Trigonal MoCoAl10 from first principles

The starting structure is that of MoAl5 (R-3c), with half of the Mo replaced by Co in one ordered arrangement.

How was it computed?
VASP relaxed the cell in LDA, with PBE PAW potentials (Al, Co, Mo_sv), a 450 eV cutoff, Gaussian smearing of 0.1 eV. A copy was also relaxed with the machine-learned potential MACE-MPA-0.

Computing times, on virtual CPUs of a shared server
Method | k-points | One run
LDA (VASP) | 7×7×7 | 4.8 min on 1 CPU
MACE-MPA-0 | n/a | under 1 s on 1 CPU
One run is the wall time to compute the 12-atom cell from scratch, at fixed geometry with those k-points, plus any analysis of its bands, orbitals and charges, which differs between methods.

The density of states is a broadened average over interpolated bands, and can be 20% or more from the value at the Fermi level itself. The properties listed below are for a state with no moment on Co. The k-mesh alone can make changes of about 3% in the density of states, so its trend here is hardly resolved.

Where are the atoms?
The crystal is trigonal (R-3). Its primitive cell in extended XYZ format, in Å:
12
Lattice="0 4.8503 0 -4.2005 -2.4252 0 1.4002 -2.4252 8.5565" pbc="T T T"
Al -2.8 0 0.077
Al 0.02 1.711 6.456
Al -2.82 -1.711 2.1
Al -2.8 0 4.257
Al -1.308 0.838 2.1
Al 0 0 8.48
Al -1.492 -0.838 6.456
Al 0 0 4.3
Al -0.072 3.298 2.1
Al -2.728 -3.298 6.456
Co 0 0 0
Mo -1.4 -2.425 4.278

What is known of its stability?
At 0 K, MACE-MPA-0 finds a vibration that is very soft or unstable.

What does the calculation predict?
Property | Method and value
Formation energy (eV/atom) | LDA gives −0.145, MACE-MPA-0 gives −0.169
Volume per atom (Å³) | LDA gives 14.53, MACE-MPA-0 gives 14.75
Bulk modulus (GPa) | MACE-MPA-0 gives 119
Density of states within 0.4 eV of E_F (states/eV per atom) | LDA gives 0.46

It has no band gap in LDA. The force field EAM disagrees on the volume per atom, giving 16.34 Å³.